Relaxed structures: IrCo3

In IrCo3, every Co atom was replaced by Mn, Ni, Cu or Ru. Each began in the structure of IrCo3, and the atoms and the lattice relaxed within its symmetry.

IrCo3 (R-3m), spin-polarized, relaxed in PBE (VASP):
{"group": "R-3m", "cell": {"a": 2.611, "c": 24.718}, "sites": [["Co", "3a", 0, 0, 0], ["Co", "6c", 0, 0, 0.254], ["Ir", "3b", 0, 0, 0.5]]}

IrRu3 (R-3m), relaxed in PBE (VASP):
{"group": "R-3m", "cell": {"a": 2.703, "c": 26.523}, "sites": [["Ir", "3b", 0, 0, 0.5], ["Ru", "3a", 0, 0, 0], ["Ru", "6c", 0, 0, 0.2512]]}

IrCu3 (R-3m), held on the lattice of IrCo3, relaxed in PBE (VASP):
{"group": "R-3m", "cell": {"a": 2.611, "c": 24.718}, "sites": [["Cu", "3a", 0, 0, 0], ["Cu", "6c", 0, 0, 0.2534], ["Ir", "3b", 0, 0, 0.5]]}
